Crystal record: BaMnN3 (Cmcm)

The starting structure is a calculated one from the Alexandria database (agm002223455).

How was it computed?
The geometry is from PBEsol (420 eV cutoff) under symmetry constraints. Single-point runs followed with the hybrid HSE06. Values from the machine-learned potential MACE-MPA-0 follow a separate relaxation.

Computing times, on virtual CPUs of a shared Intel Xeon server
Method | k-points | One run
PBEsol | 8×8×6 | 1.9 min on 1 CPU
r2SCAN | 8×8×6 | 91 s on 1 CPU
HSE03 | 5×5×3 | 75 s on 2 CPUs
HSE06 | 8×8×6 | 88 s on 8 CPUs
MACE-MPA-0 | n/a | under 1 s on 1 CPU
PBEsol+DMFT (w2dynamics) | 8×6×8 | not given
One run is the wall time to compute the 10-atom cell from scratch, at fixed geometry with those k-points, plus any analysis of its bands, orbitals and charges, which differs between methods. DMFT's k-points and times are for primitive cells, which can have fewer atoms, and one run covers its bands and all the iterations of its loop.

The properties listed below are for a state with no moment on Mn. The formation energy's elemental references include antiferromagnetic fcc Mn. HSE06 tends to make a metal's bands too wide and its moments too large, so a GGA is often nearer to measurement. The density of states is a broadened average over interpolated bands, and can be 20% or more from the value at the Fermi level itself.

Where are the atoms?
The crystal is orthorhombic (Cmcm). Its primitive cell in JSON:
{"lattice_angstrom": [[2.0833, -6.14, 0.0], [2.0833, 6.14, 0.0], [0.0, 0.0, 5.583]], "species": ["N", "N", "N", "N", "N", "N", "Mn", "Mn", "Ba", "Ba"], "fractional": [[0.0, 0.0, 0.5], [0.0, 0.0, 0.0], [0.4796, 0.8227, 0.75], [0.5204, 0.1773, 0.25], [0.8227, 0.4796, 0.25], [0.1773, 0.5204, 0.75], [0.9157, 0.0843, 0.75], [0.0843, 0.9157, 0.25], [0.6295, 0.3705, 0.75], [0.3705, 0.6295, 0.25]]}

What does the calculation predict?
Method | Formation energy (eV/atom) | Volume per atom (Å³) | Density of states at E_F (states/eV per atom) | Highest phonon at Γ (cm⁻¹)
PBEsol | −0.723 | 14.28 | 0.45 | 1365
HSE06 | n/a | n/a | 0.25 | n/a
MACE-MPA-0 | −0.577 | 15.43 | n/a | 1244

It has no band gap in PBEsol, and the states at the Fermi level are mainly Mn d. It has none in HSE06 either. Dynamical mean-field theory (PBEsol+DMFT in w2dynamics; U = 6.8 eV and J = 0.76 eV on Mn d; a static U of 6 eV on N p) describes the paramagnet at 600 K. Such results depend on U and J, and some true Mott insulators stay metals. The paramagnet is a Fermi liquid. It has a mass enhancement of 1.3 and no large unscreened d moment.

What is known of its stability?
At 0 K, PBEsol finds it unstable against strain.